Relaxed structures from a DFT study of interstitial W in GaN (P63mc)

They can include metastable forms and reference structures, such as a clean host or a free molecule. Learned potentials proposed many of the starting structures, and made any amorphous part.

A periodic cell (Ga36N36W, charge +1, atomic moments summing to 0.9 μB), relaxed in r2SCAN:
73
Lattice="9.5516 0 0 4.7758 8.2719 0 0 0 10.3689" pbc="T T T"
Ga 9.569 1.787 0.007
Ga 4.771 4.588 0.013
Ga 11.122 4.587 0.014
Ga 12.727 7.346 0.032
Ga 3.176 1.999 0.09
Ga 6.125 7.244 0.334
Ga 9.808 7.325 0.36
N 6.361 1.829 1.943
N 7.951 4.61 1.91
N 3.169 1.844 2
N 9.537 1.818 1.952
N 4.753 4.586 1.962
N 11.138 4.586 1.964
N 12.717 7.34 1.981
N 6.271 7.341 2.2
N 9.615 7.346 2.215
Ga 1.566 0.949 2.649
Ga 7.947 0.903 2.61
Ga 4.775 0.964 2.649
Ga 3.169 3.68 2.639
Ga 6.35 3.675 2.564
Ga 9.547 3.666 2.567
Ga 7.943 6.427 2.62
Ga 4.684 6.382 2.703
Ga 11.202 6.376 2.707
N 6.334 3.662 4.501
N 9.564 3.655 4.505
N 1.58 0.937 4.574
N 4.769 0.95 4.569
N 7.95 0.897 4.555
N 3.168 3.68 4.574
N 4.719 6.399 4.609
N 7.947 6.412 4.579
N 11.17 6.401 4.612
Ga 7.95 4.519 5.08
Ga 6.313 7.353 5.115
Ga 9.578 7.365 5.107
Ga 3.172 1.849 5.186
Ga 6.377 1.843 5.174
Ga 9.527 1.837 5.182
Ga 4.764 4.573 5.221
Ga 11.126 4.576 5.23
Ga 12.72 7.348 5.265
N 7.943 4.447 6.998
N 9.57 7.366 7.042
N 3.162 1.849 7.124
N 6.382 1.835 7.118
N 9.517 1.823 7.127
N 6.293 7.335 7.054
N 4.761 4.578 7.167
N 11.111 4.589 7.177
N 12.706 7.333 7.202
Ga 7.942 6.301 7.33
Ga 1.545 0.928 7.678
Ga 4.796 0.955 7.663
Ga 7.944 0.9 7.791
Ga 3.159 3.677 7.794
Ga 6.351 3.658 7.768
Ga 9.532 3.652 7.791
Ga 4.76 6.421 7.8
Ga 11.087 6.434 7.815
N 8.231 5.98 9.271
W 7.973 7.771 9.374
N 7.955 0.902 9.744
N 1.661 1.001 9.688
N 4.731 1.025 9.672
N 6.344 3.647 9.721
N 9.589 3.578 9.739
N 3.176 3.742 9.736
N 4.709 6.413 9.762
N 11.174 6.429 9.781
Ga 7.979 4.453 10.33
Ga 6.365 1.833 10.367

A periodic cell (Ga36N36W), relaxed in r2SCAN:
73
Lattice="9.5516 0 0 4.7758 8.2719 0 0 0 10.3689" pbc="T T T"
Ga 4.793 4.625 0.002
Ga 7.975 4.608 0.006
Ga 6.372 7.401 0.015
Ga 12.734 7.38 -0.001
N 9.236 1.395 1.472
W 10.677 2.459 1.681
N 6.346 1.86 1.931
N 3.329 2.012 1.86
N 11.288 4.604 1.903
N 4.849 4.655 1.938
N 12.687 7.282 1.949
N 7.886 4.681 1.953
N 6.392 7.272 1.97
N 9.549 7.368 1.951
Ga 7.844 0.843 2.553
Ga 4.769 0.951 2.557
Ga 6.367 3.694 2.579
Ga 3.327 3.779 2.649
Ga 7.969 6.448 2.605
Ga 11.124 6.402 2.574
Ga 4.769 6.45 2.581
Ga 1.691 0.626 2.915
Ga 9.32 3.856 2.859
N 4.792 0.935 4.512
N 7.987 0.945 4.496
N 6.373 3.706 4.532
N 4.788 6.447 4.535
N 11.147 6.458 4.524
N 3.208 3.708 4.57
N 7.969 6.456 4.556
N 1.656 0.848 4.795
N 9.511 3.788 4.757
Ga 6.38 1.868 5.14
Ga 9.581 1.875 5.148
Ga 12.75 7.366 5.145
Ga 3.242 1.871 5.206
Ga 4.795 4.623 5.205
Ga 11.175 4.646 5.202
Ga 9.56 7.374 5.184
Ga 7.897 4.66 5.276
Ga 6.374 7.275 5.283
N 3.221 1.873 7.13
N 6.353 1.872 7.077
N 9.547 1.85 7.124
N 4.792 4.623 7.139
N 11.168 4.629 7.131
N 12.74 7.343 7.084
N 9.547 7.366 7.131
N 7.918 4.638 7.183
N 6.369 7.311 7.183
Ga 1.63 0.907 7.668
Ga 7.917 0.909 7.654
Ga 3.202 3.708 7.749
Ga 9.546 3.729 7.684
Ga 4.793 0.932 7.762
Ga 6.359 3.687 7.798
Ga 4.766 6.446 7.81
Ga 7.966 6.454 7.838
Ga 11.147 6.46 7.767
N 1.649 0.887 9.591
N 7.871 0.885 9.567
N 9.531 3.752 9.616
N 4.79 0.928 9.702
N 3.224 3.729 9.669
N 6.376 3.691 9.738
N 4.779 6.468 9.75
N 11.142 6.458 9.712
N 7.964 6.455 9.767
Ga 9.498 1.814 9.936
Ga 3.211 1.882 10.264
Ga 6.375 1.851 10.345
Ga 11.165 4.618 10.285
Ga 9.555 7.371 10.364

A periodic cell (Ga36N36W), relaxed in r2SCAN:
73
Lattice="9.5516 0 0 4.7758 8.2719 0 0 0 10.3689" pbc="T T T"
Ga 3.169 1.829 0.007
Ga 6.379 1.823 0.033
Ga 4.79 4.623 0.02
Ga 7.936 4.566 0.02
Ga 11.15 4.586 0.025
Ga 9.56 7.372 0.015
Ga 9.566 1.817 0.067
Ga 12.756 7.34 0.06
N 5.535 7.906 1.149
W 7.006 6.94 1.338
N 6.388 1.807 1.974
N 3.218 1.867 1.952
N 9.564 1.899 2.023
N 4.742 4.497 1.961
N 7.973 4.635 2.004
N 11.138 4.584 1.972
N 9.527 7.295 1.997
N 12.719 7.285 2.016
Ga 1.668 0.891 2.587
Ga 4.774 0.893 2.586
Ga 7.996 0.884 2.578
Ga 3.16 3.661 2.593
Ga 6.375 3.665 2.589
Ga 9.56 3.693 2.62
Ga 4.861 6.334 2.592
Ga 11.151 6.399 2.611
Ga 8.184 6.305 3.203
N 7.958 0.91 4.529
N 3.17 3.673 4.542
N 1.6 0.905 4.589
N 4.793 0.89 4.551
N 6.391 3.658 4.554
N 9.555 3.69 4.58
N 4.784 6.414 4.6
N 11.133 6.413 4.572
N 8.034 6.382 5.017
Ga 9.536 1.837 5.138
Ga 12.728 7.353 5.141
Ga 3.216 1.841 5.152
Ga 6.378 1.821 5.191
Ga 4.78 4.55 5.155
Ga 11.15 4.586 5.229
Ga 6.352 7.352 5.236
Ga 7.965 4.472 5.339
Ga 9.657 7.393 5.339
N 3.236 1.857 7.085
N 9.489 1.87 7.079
N 4.776 4.518 7.088
N 12.669 7.371 7.08
N 6.364 1.822 7.151
N 11.137 4.587 7.181
N 7.945 4.541 7.253
N 6.324 7.368 7.266
N 9.576 7.366 7.253
Ga 1.585 1.079 7.599
Ga 4.629 6.34 7.607
Ga 7.99 6.397 7.733
Ga 4.778 0.936 7.827
Ga 7.955 0.908 7.795
Ga 6.341 3.639 7.829
Ga 3.184 3.665 7.81
Ga 9.557 3.653 7.849
Ga 11.158 6.422 7.849
N 1.579 1.127 9.496
N 4.602 6.352 9.506
Ga 6.127 7.5 9.519
N 7.97 0.906 9.749
N 3.193 3.676 9.746
N 7.929 6.449 9.74
N 4.779 0.928 9.765
N 6.357 3.653 9.764
N 9.54 3.681 9.781
N 11.133 6.432 9.781

A periodic cell (Ga36N36W, atomic moments summing to 1.7 μB), relaxed in r2SCAN:
73
Lattice="9.5516 0 0 4.7758 8.2719 0 0 0 10.3689" pbc="T T T"
Ga 4.809 4.649 -0.001
Ga 7.984 4.612 0.018
Ga 6.366 7.439 0.036
Ga 12.723 7.381 0.007
N 9.275 1.301 1.378
W 10.731 2.452 1.559
N 6.358 1.852 1.93
N 3.324 1.95 1.856
N 4.833 4.641 1.942
N 11.247 4.623 1.895
N 7.922 4.655 1.974
N 6.396 7.312 1.999
N 12.68 7.273 1.957
N 9.547 7.362 1.952
Ga 7.9 0.858 2.53
Ga 4.782 0.934 2.561
Ga 6.372 3.687 2.576
Ga 3.294 3.757 2.636
Ga 7.969 6.445 2.613
Ga 11.115 6.405 2.579
Ga 4.768 6.451 2.579
Ga 9.37 3.814 2.893
Ga 1.653 0.684 2.952
N 4.792 0.932 4.515
N 7.993 0.947 4.496
N 6.376 3.709 4.529
N 4.793 6.449 4.533
N 11.142 6.457 4.53
N 3.205 3.706 4.562
N 7.968 6.455 4.567
N 1.645 0.861 4.818
N 9.518 3.774 4.778
Ga 6.381 1.869 5.127
Ga 12.749 7.364 5.135
Ga 3.247 1.874 5.209
Ga 9.568 1.869 5.192
Ga 4.797 4.625 5.196
Ga 11.179 4.648 5.211
Ga 9.559 7.373 5.191
Ga 7.9 4.658 5.278
Ga 6.375 7.28 5.29
N 3.221 1.881 7.132
N 6.341 1.883 7.061
N 4.801 4.635 7.129
N 11.169 4.627 7.138
N 12.739 7.334 7.072
N 9.545 7.367 7.135
N 9.536 1.848 7.154
N 7.923 4.641 7.189
N 6.371 7.328 7.196
Ga 7.888 0.899 7.629
Ga 1.634 0.923 7.687
Ga 3.216 3.721 7.741
Ga 9.548 3.732 7.701
Ga 4.793 0.934 7.756
Ga 6.36 3.691 7.799
Ga 4.767 6.456 7.813
Ga 7.964 6.458 7.848
Ga 11.146 6.462 7.769
N 7.801 0.859 9.526
N 1.637 0.94 9.618
N 9.534 3.727 9.637
N 4.786 0.923 9.691
N 6.385 3.697 9.743
N 3.261 3.755 9.653
N 11.137 6.451 9.707
N 4.784 6.493 9.756
N 7.951 6.463 9.781
Ga 9.413 1.772 9.894
Ga 3.241 1.912 10.255
Ga 6.358 1.852 10.343
Ga 11.186 4.612 10.288
Ga 9.555 7.369 10.366

A periodic cell (Ga36N36W, charge +4), relaxed in r2SCAN:
73
Lattice="9.5516 0 0 4.7758 8.2719 0 0 0 10.3689" pbc="T T T"
Ga 6.327 1.889 0.018
Ga 9.525 1.857 0.028
Ga 7.901 4.608 0.018
W 11.189 6.424 1.713
N 11.055 4.489 1.781
N 12.793 7.49 1.785
N 3.167 1.787 1.941
N 4.717 4.625 1.943
N 6.404 7.386 1.938
N 6.322 1.864 1.966
N 9.522 1.859 1.972
N 7.91 4.614 1.966
N 9.587 7.324 2.02
Ga 3.166 3.594 2.486
Ga 4.84 6.483 2.486
Ga 1.554 0.939 2.596
Ga 4.764 0.976 2.64
Ga 7.921 1.011 2.61
Ga 6.313 3.704 2.593
Ga 9.46 3.672 2.608
Ga 7.906 6.407 2.638
Ga 12.268 5.785 3.828
N 1.529 0.958 4.532
N 6.305 3.715 4.531
N 3.065 3.818 4.504
N 4.597 6.469 4.5
N 4.718 0.955 4.561
N 7.892 0.977 4.552
N 9.473 3.713 4.551
N 7.901 6.47 4.558
Ga 3.114 1.858 5.177
Ga 6.301 1.896 5.201
Ga 9.498 1.875 5.182
Ga 4.772 4.6 5.226
Ga 7.88 4.628 5.199
N 11.13 6.445 5.173
Ga 6.317 7.408 5.177
Ga 9.464 7.406 5.247
Ga 10.943 4.479 5.46
Ga 12.737 7.591 5.459
N 3.128 1.864 7.108
N 6.308 1.879 7.135
N 9.501 1.863 7.117
N 4.721 4.622 7.136
N 7.892 4.62 7.132
N 6.314 7.381 7.108
N 9.467 7.399 7.226
N 11.077 4.548 7.352
N 12.737 7.43 7.352
Ga 11.096 6.456 7.573
Ga 1.533 0.948 7.765
Ga 4.723 0.977 7.763
Ga 7.904 1.046 7.812
Ga 3.187 3.655 7.793
Ga 6.314 3.705 7.788
Ga 9.414 3.655 7.812
Ga 4.791 6.434 7.789
Ga 7.882 6.444 7.761
N 1.553 0.942 9.722
N 4.76 0.955 9.725
N 7.92 1.027 9.729
N 3.205 3.644 9.729
N 6.33 3.702 9.733
N 9.444 3.66 9.727
N 4.813 6.43 9.727
N 7.925 6.429 9.72
N 11.173 6.415 9.966
Ga 11.098 4.426 10.128
Ga 12.858 7.48 10.114
Ga 9.456 7.409 10.159
Ga 3.155 1.815 10.36
Ga 4.759 4.605 10.36
Ga 6.375 7.388 10.354

A periodic cell (Ga36N36W), relaxed in r2SCAN:
73
Lattice="9.5516 0 0 4.7758 8.2719 0 0 0 10.3689" pbc="T T T"
Ga 3.161 1.856 0.045
Ga 6.343 1.87 0.022
Ga 9.526 1.859 0.041
Ga 4.764 4.606 0.021
Ga 7.922 4.605 0.023
Ga 6.346 7.368 0.038
N 11.111 4.42 1.668
N 9.355 7.459 1.671
N 12.877 7.463 1.673
W 11.118 6.449 1.762
N 6.338 1.839 1.972
N 3.169 1.86 1.989
N 9.513 1.859 1.984
N 4.737 4.614 1.972
N 7.936 4.611 1.975
N 6.341 7.354 1.981
Ga 1.566 0.934 2.577
Ga 4.75 0.887 2.587
Ga 7.928 0.891 2.584
Ga 3.117 3.716 2.585
Ga 6.336 3.688 2.588
Ga 9.557 3.716 2.583
Ga 4.711 6.466 2.583
Ga 7.97 6.464 2.582
Ga 11.122 6.444 3.856
N 1.569 0.936 4.529
N 6.343 3.692 4.534
N 4.748 0.91 4.558
N 7.942 0.912 4.554
N 3.137 3.699 4.556
N 9.551 3.699 4.554
N 4.736 6.466 4.552
N 7.954 6.467 4.552
Ga 3.156 1.851 5.159
Ga 6.343 1.851 5.165
Ga 9.534 1.851 5.158
Ga 4.747 4.614 5.165
Ga 7.939 4.614 5.163
Ga 6.346 7.376 5.157
Ga 11.122 4.447 5.42
Ga 9.394 7.448 5.416
Ga 12.853 7.45 5.417
N 11.126 6.446 5.635
N 3.146 1.844 7.102
N 9.535 1.845 7.101
N 6.339 1.861 7.11
N 4.755 4.604 7.109
N 7.921 4.602 7.106
N 6.341 7.379 7.1
N 11.114 4.481 7.346
N 9.419 7.425 7.343
N 12.816 7.429 7.341
Ga 11.119 6.444 7.677
Ga 1.564 0.932 7.778
Ga 4.736 1.008 7.791
Ga 7.943 1.011 7.79
Ga 3.217 3.639 7.793
Ga 9.459 3.64 7.791
Ga 6.338 3.69 7.776
Ga 4.822 6.419 7.789
Ga 7.86 6.417 7.789
N 1.568 0.937 9.74
N 4.753 1.018 9.704
N 7.933 1.021 9.703
N 3.232 3.654 9.705
N 6.343 3.693 9.732
N 9.454 3.656 9.703
N 4.824 6.407 9.701
N 7.868 6.405 9.701
N 11.125 6.455 9.722
Ga 11.118 4.498 10.127
Ga 9.427 7.427 10.13
Ga 12.817 7.431 10.13

A periodic cell (Ga36N36W, charge +1, atomic moments summing to 0.9 μB), relaxed in r2SCAN:
73
Lattice="9.5516 0 0 4.7758 8.2719 0 0 0 10.3689" pbc="T T T"
Ga 3.138 1.855 0.003
Ga 6.316 1.873 0.013
Ga 9.507 1.867 0.038
Ga 4.742 4.614 0.002
Ga 7.9 4.621 0.014
N 11.086 4.413 1.741
N 12.901 7.488 1.721
N 9.464 7.388 1.794
W 11.24 6.419 1.908
N 6.385 7.376 1.947
N 3.166 1.813 1.954
N 6.33 1.846 1.964
N 9.515 1.854 1.983
N 4.745 4.605 1.956
N 7.919 4.611 1.966
Ga 3.147 3.635 2.516
Ga 4.809 6.47 2.513
Ga 1.556 0.937 2.584
Ga 4.758 0.899 2.585
Ga 7.921 0.933 2.597
Ga 6.333 3.684 2.586
Ga 9.511 3.691 2.588
Ga 7.961 6.445 2.58
Ga 12.163 5.874 3.937
N 4.742 0.931 4.532
N 1.544 0.951 4.532
N 6.317 3.707 4.535
N 3.089 3.774 4.54
N 4.65 6.475 4.538
N 7.933 6.461 4.526
N 7.915 0.975 4.557
N 9.491 3.706 4.55
Ga 3.144 1.842 5.167
Ga 6.313 1.879 5.186
Ga 9.512 1.874 5.177
Ga 4.769 4.601 5.219
Ga 7.901 4.627 5.182
Ga 6.348 7.393 5.165
Ga 9.502 7.385 5.236
N 11.163 6.421 5.431
Ga 10.974 4.433 5.484
Ga 12.788 7.599 5.489
N 3.13 1.866 7.102
N 6.312 1.874 7.126
N 9.506 1.863 7.115
N 4.723 4.619 7.136
N 7.895 4.617 7.122
N 6.315 7.382 7.097
N 9.42 7.422 7.191
N 11.073 4.502 7.357
N 12.777 7.455 7.359
Ga 11.077 6.466 7.61
Ga 1.539 0.947 7.766
Ga 4.716 0.968 7.769
Ga 7.914 1.039 7.831
Ga 3.178 3.655 7.815
Ga 6.315 3.702 7.791
Ga 9.424 3.654 7.833
Ga 4.792 6.439 7.803
Ga 7.883 6.451 7.766
N 11.068 6.484 9.634
N 1.542 0.949 9.724
N 4.728 0.991 9.703
N 7.912 1.015 9.735
N 3.183 3.677 9.732
N 6.322 3.7 9.735
N 9.447 3.675 9.737
N 4.784 6.428 9.718
N 7.874 6.436 9.699
Ga 12.737 7.408 10.133
Ga 11.089 4.58 10.163
Ga 9.444 7.412 10.2
Ga 6.333 7.385 10.364

A periodic cell (Ga36N36W, charge +1, atomic moments summing to 2.5 μB), relaxed in r2SCAN:
73
Lattice="9.5516 0 0 4.7758 8.2719 0 0 0 10.3689" pbc="T T T"
Ga 3.145 1.849 0.007
Ga 6.32 1.876 0.011
Ga 9.512 1.864 0.033
Ga 7.905 4.621 0.011
Ga 6.344 7.385 0
N 11.056 4.433 1.742
N 9.39 7.447 1.808
N 12.851 7.504 1.757
N 4.761 4.609 1.941
W 11.118 6.448 1.935
N 3.149 1.847 1.955
N 6.323 1.858 1.962
N 9.516 1.861 1.976
N 7.914 4.618 1.963
N 6.361 7.386 1.95
Ga 3.142 3.677 2.51
Ga 4.779 6.475 2.497
Ga 1.555 0.947 2.587
Ga 4.736 0.949 2.59
Ga 7.924 0.96 2.586
Ga 6.331 3.694 2.587
Ga 9.495 3.688 2.586
Ga 7.919 6.448 2.59
Ga 12.229 5.817 3.896
N 1.546 0.945 4.533
N 4.743 0.925 4.535
N 7.911 0.966 4.546
N 6.321 3.704 4.536
N 9.494 3.702 4.546
N 4.668 6.476 4.542
N 7.934 6.459 4.534
N 3.099 3.735 4.558
Ga 3.144 1.83 5.181
Ga 6.314 1.874 5.184
Ga 9.513 1.865 5.171
Ga 4.771 4.597 5.219
Ga 7.905 4.624 5.183
Ga 6.349 7.39 5.174
Ga 9.505 7.38 5.236
N 11.17 6.419 5.352
Ga 10.989 4.432 5.468
Ga 12.793 7.58 5.469
N 3.135 1.852 7.119
N 6.319 1.869 7.124
N 9.508 1.858 7.112
N 4.728 4.618 7.14
N 7.903 4.615 7.121
N 6.322 7.377 7.112
N 9.444 7.407 7.196
N 11.082 4.508 7.346
N 12.773 7.444 7.344
Ga 11.093 6.456 7.62
Ga 1.541 0.942 7.772
Ga 4.726 0.961 7.769
Ga 7.917 1.028 7.827
Ga 3.185 3.648 7.811
Ga 6.322 3.698 7.784
Ga 9.431 3.652 7.825
Ga 4.791 6.439 7.811
Ga 7.892 6.448 7.767
N 1.547 0.948 9.729
N 4.737 0.985 9.705
N 7.916 1.012 9.734
N 3.19 3.67 9.729
N 6.33 3.7 9.726
N 9.451 3.672 9.731
N 4.786 6.435 9.73
N 7.889 6.437 9.703
N 11.1 6.462 9.67
Ga 11.095 4.556 10.16
Ga 9.462 7.41 10.199
Ga 12.749 7.419 10.173
Ga 4.751 4.613 10.365

A periodic cell (Ga70N70W, charge +4), relaxed in r2SCAN:
141
Lattice="9.5516 5.5146 -5.1844 3.1839 11.0292 5.1844 11.1435 -2.7573 5.1844" pbc="T T T"
W 9.551 6.013 -4.235
N 8.044 4.673 -3.335
N 11.052 4.676 -3.331
N 9.553 7.34 -3.042
Ga 9.549 3.605 -2.554
Ga 6.322 3.654 -2.609
Ga 7.687 6.416 -2.414
Ga 11.414 6.418 -2.404
N 6.379 3.677 -0.677
N 12.717 3.698 -0.69
N 15.91 3.66 -0.651
N 1.591 0.828 -0.598
N 19.104 3.582 -0.596
N 9.548 3.686 -0.647
N 7.938 6.422 -0.57
N 11.171 6.426 -0.558
N 14.34 6.434 -0.639
N 9.557 9.187 -0.625
N 12.741 9.183 -0.632
N 11.141 11.933 -0.646
Ga 12.746 1.856 -0.054
Ga 3.216 1.827 0.014
Ga 6.375 1.834 -0.012
Ga 9.523 1.837 -0.031
Ga 4.774 4.581 -0.008
Ga 7.953 4.567 0.032
Ga 11.142 4.569 0.037
Ga 14.319 4.602 -0.014
Ga 17.474 4.581 0.012
Ga 15.932 7.348 0.009
Ga 6.32 7.35 0.037
Ga 9.552 7.358 0.019
Ga 7.949 10.092 0.002
Ga 11.16 10.097 0.018
Ga 14.335 10.097 0.013
Ga 12.734 12.821 0.002
Ga 12.784 7.373 0.06
N 4.77 -0.907 1.934
N 6.391 1.842 1.936
N 15.92 1.84 1.933
N 9.505 1.874 1.903
N 12.793 1.885 1.889
N 1.598 4.57 1.941
N 4.783 4.585 1.939
N 14.31 4.614 1.932
N 19.099 7.322 1.94
N 7.982 10.112 1.944
N 9.57 12.875 1.929
N 15.895 12.876 1.942
N 3.244 1.853 1.955
N 7.948 4.59 1.955
N 11.135 4.585 1.965
N 17.444 4.608 1.953
N 6.366 7.327 1.96
N 9.551 7.344 1.953
N 12.743 7.359 1.99
N 15.919 7.359 1.962
N 11.156 10.099 1.961
N 14.328 10.107 1.967
N 17.496 10.1 1.956
N 12.735 12.852 1.95
Ga 11.151 1.124 2.433
Ga 6.423 9.151 2.542
Ga 4.842 0.924 2.6
Ga 7.963 0.919 2.591
Ga 14.326 0.915 2.582
Ga 3.208 3.695 2.609
Ga 6.368 3.672 2.602
Ga 9.529 3.695 2.602
Ga 12.743 3.705 2.594
Ga 15.848 3.672 2.593
Ga 4.778 6.413 2.595
Ga 7.965 6.418 2.591
Ga 11.144 6.43 2.597
Ga 14.334 6.437 2.605
Ga 17.492 6.449 2.605
Ga 20.697 6.544 2.645
Ga 9.567 9.18 2.588
Ga 12.746 9.194 2.623
Ga 15.909 9.19 2.61
Ga 19.085 9.181 2.575
Ga 7.983 11.941 2.586
Ga 11.14 11.926 2.587
Ga 14.326 11.929 2.604
Ga 17.502 11.937 2.572
Ga 15.956 14.693 2.564
Ga 11.143 -0.72 4.256
N 11.151 1.105 4.405
N 7.976 0.884 4.544
N 14.318 0.886 4.534
N 6.367 3.661 4.549
N 9.541 3.67 4.543
N 12.751 3.678 4.538
N 15.908 3.656 4.537
N 4.776 6.421 4.546
N 7.975 6.399 4.537
N 11.145 6.417 4.545
N 6.486 9.101 4.494
N 9.576 9.175 4.535
N 19.077 9.152 4.526
N 7.963 11.939 4.534
N 11.135 11.938 4.53
N 17.491 11.935 4.519
N 20.573 11.852 4.479
N 14.333 6.421 4.557
N 17.507 6.413 4.551
N 3.183 9.194 4.553
N 12.751 9.188 4.595
N 15.909 9.186 4.586
N 14.321 11.946 4.57
Ga 4.933 9.921 5.029
Ga 22.124 12.673 5.025
Ga 9.533 1.851 5.177
Ga 12.765 1.857 5.178
Ga 7.957 4.576 5.187
Ga 11.142 4.573 5.163
Ga 14.327 4.587 5.19
Ga 6.395 7.279 5.177
Ga 9.552 7.337 5.162
Ga 12.733 7.326 5.167
Ga 15.917 7.334 5.172
Ga 20.663 10.033 5.165
Ga 8.015 10.105 5.169
Ga 11.142 10.106 5.172
Ga 14.331 10.115 5.2
Ga 17.515 10.106 5.164
Ga 19.05 12.86 5.168
N 11.136 4.55 7.114
N 14.329 4.575 7.144
N 9.53 7.349 7.114
N 12.719 7.306 7.144
N 15.935 7.309 7.147
N 11.122 10.108 7.139
N 17.534 10.108 7.131
N 14.329 10.132 7.294
Ga 11.087 6.379 7.704
Ga 14.326 6.402 7.747
Ga 12.652 9.126 7.684
Ga 16.005 9.128 7.683
Ga 12.735 3.667 7.769
Ga 9.533 9.173 7.767

A periodic cell (Ga70N70W, charge +2, atomic moments summing to 1.8 μB), relaxed in r2SCAN:
141
Lattice="9.5516 5.5146 -5.1844 3.1839 11.0292 5.1844 11.1435 -2.7573 5.1844" pbc="T T T"
N 7.948 4.592 -3.264
N 11.152 4.591 -3.223
N 9.552 7.367 -3.223
Ga 9.527 3.662 -2.655
Ga 6.369 3.669 -2.619
Ga 7.945 6.421 -2.642
Ga 11.146 6.438 -2.642
N 9.504 3.648 -0.713
N 12.778 3.649 -0.703
N 6.366 3.678 -0.666
N 7.925 6.418 -0.688
N 14.375 6.42 -0.711
N 9.541 9.227 -0.676
N 12.735 9.249 -0.719
N 1.59 0.918 -0.639
N 15.928 3.674 -0.634
N 11.142 6.438 -0.64
N 11.158 11.94 -0.6
Ga 11.135 4.49 -0.211
Ga 12.825 7.417 -0.211
Ga 9.474 7.393 -0.146
Ga 3.186 1.839 -0.025
Ga 6.37 1.844 -0.033
Ga 9.538 1.831 -0.02
Ga 12.746 1.824 -0.028
Ga 4.786 4.59 -0.028
Ga 7.952 4.589 -0.027
Ga 14.34 4.595 -0.046
Ga 17.499 4.602 0.007
Ga 6.358 7.344 -0.013
Ga 15.943 7.362 -0.04
Ga 7.941 10.101 0.016
Ga 11.143 10.105 0
Ga 14.33 10.122 -0.016
Ga 12.752 12.856 0.011
N 11.131 4.418 1.74
N 12.89 7.452 1.741
N 4.793 -0.917 1.916
N 3.191 1.846 1.936
N 9.547 1.827 1.936
N 12.751 1.79 1.929
N 15.917 1.831 1.938
N 6.382 1.85 1.917
N 4.792 4.607 1.917
N 7.974 4.596 1.933
N 14.329 4.596 1.92
W 11.212 6.396 1.89
N 6.374 7.345 1.938
N 19.096 7.347 1.941
N 9.506 7.371 1.852
N 15.973 7.372 1.921
N 14.332 10.121 1.94
N 12.734 12.848 1.948
N 9.55 12.858 1.944
N 15.92 12.853 1.933
N 17.496 4.597 1.95
N 7.968 10.091 1.958
N 11.149 10.085 1.951
N 17.514 10.108 1.954
Ga 4.8 0.916 2.523
Ga 12.757 3.598 2.487
Ga 3.194 3.702 2.523
Ga 14.416 6.457 2.488
Ga 15.951 14.691 2.533
Ga 7.952 0.916 2.569
Ga 11.14 0.921 2.579
Ga 14.348 0.894 2.576
Ga 9.533 3.648 2.58
Ga 6.37 3.678 2.565
Ga 15.921 3.661 2.568
Ga 4.792 6.425 2.596
Ga 7.947 6.417 2.594
Ga 17.527 6.42 2.588
Ga 20.7 6.46 2.56
Ga 6.376 9.18 2.587
Ga 9.557 9.196 2.603
Ga 12.755 9.216 2.591
Ga 15.916 9.206 2.583
Ga 7.964 11.94 2.58
Ga 11.139 11.941 2.576
Ga 17.498 11.941 2.614
Ga 14.33 11.957 2.581
Ga 19.041 9.145 2.681
Ga 12.301 5.773 3.904
N 7.96 0.911 4.52
N 11.145 0.937 4.532
N 14.32 0.938 4.528
N 6.363 3.682 4.521
N 9.526 3.659 4.54
N 15.908 3.676 4.525
N 12.681 3.782 4.518
N 4.793 6.436 4.536
N 7.987 6.43 4.534
N 14.216 6.429 4.523
N 17.484 6.425 4.539
N 6.374 9.187 4.535
N 9.569 9.164 4.539
N 12.74 9.222 4.549
N 15.895 9.182 4.538
N 7.961 11.948 4.531
N 11.139 11.94 4.527
N 20.695 11.942 4.528
N 14.327 11.963 4.533
N 9.558 -1.806 4.604
N 3.206 9.181 4.591
N 19.072 9.174 4.602
N 17.507 11.923 4.557
Ga 11.159 -0.905 5.196
Ga 9.531 1.808 5.177
Ga 12.73 1.841 5.156
Ga 7.937 4.598 5.187
Ga 14.379 4.564 5.247
Ga 6.382 7.35 5.173
Ga 9.538 7.358 5.247
Ga 15.916 7.363 5.182
Ga 4.793 10.111 5.192
Ga 7.969 10.105 5.157
Ga 11.128 10.127 5.19
Ga 14.338 10.15 5.19
Ga 17.49 10.1 5.206
Ga 20.69 10.113 5.174
Ga 19.11 12.855 5.163
Ga 22.279 12.864 5.157
N 11.2 6.404 5.282
Ga 10.981 4.435 5.473
Ga 12.799 7.576 5.482
N 12.741 1.861 7.094
N 15.923 7.34 7.125
N 11.149 10.103 7.138
N 14.332 10.118 7.14
N 17.505 10.089 7.148
N 14.328 4.599 7.164
N 9.5 7.376 7.199
N 11.119 4.502 7.337
N 12.807 7.415 7.345
Ga 11.132 6.436 7.723
Ga 12.762 3.651 7.843
Ga 14.373 6.426 7.85
Ga 9.55 9.2 7.79
Ga 15.914 9.183 7.78
Ga 12.745 9.265 7.869
